Monoclinic Nb2MoO8 from first principles

This crystal was modelled from V2MoO8 (C2/m) by replacing V by Nb.

Method
Structure relaxed by r2SCAN in the program VASP. Also run on that structure: the hybrid HSE06 (VASP). Relaxed separately: PBEsol (VASP) and the machine-learned potential PET-OMAD-S.

Computing times, on virtual CPUs of a shared Intel Xeon server
Method | k-points | One run
r2SCAN (VASP) | 8×8×8 | 3.6 min on 8 CPUs
PBEsol (VASP) | 8×8×8 | 3.3 min on 4 CPUs
SCAN+rVV10 (VASP) | 8×8×8 | 5 min on 6 CPUs
HSE06 (VASP) | 5×5×5 | 59 min on 16 CPUs
PET-OMAD-S | n/a | under 1 s on 1 CPU
One run is the wall time to compute the 11-atom cell from scratch, at fixed geometry with those k-points, plus any analysis of its bands, orbitals and charges, which differs between methods.

A machine-learned potential finds that this structure, once disturbed, distorts and gains at least 38 meV per atom. The density of states is a broadened average over interpolated bands, and can be 20% or more from the value at the Fermi level itself.

Properties
Property | Method and value
Band gap (eV) | r2SCAN gives 0.15, HSE06 gives 0.79, PBEsol gives 0.00
Formation energy (eV/atom) | r2SCAN gives −2.597, PBEsol gives −2.461
Volume per atom (Å³) | r2SCAN gives 13.82, PBEsol gives 13.73, PET-OMAD-S gives 13.78
Bulk modulus (GPa) | PET-OMAD-S gives 192
Density of states within 0.4 eV of E_F (states/eV per atom) | PBEsol gives 0.18

Stability
At 0 K, PET-OMAD-S finds it unstable, with imaginary vibration at the zone centre (down to 382i cm⁻¹).

Structure
The crystal is monoclinic (C2/m). Its primitive cell in extended XYZ format, in Å:
11
Lattice="0 3.7953 0 -0.0158 0 3.8758 10.3337 -1.8977 -0.0143" pbc="T T T"
O 0 1.898 0
O -0.008 0 1.938
O 1.897 0 0.014
O 8.421 1.898 3.847
O 3.799 0 1.979
O 6.519 1.898 1.882
O 5.981 0 3.857
O 4.337 1.898 0.004
Nb 3.791 0 0.177
Nb 6.527 1.898 3.684
Mo 0 0 0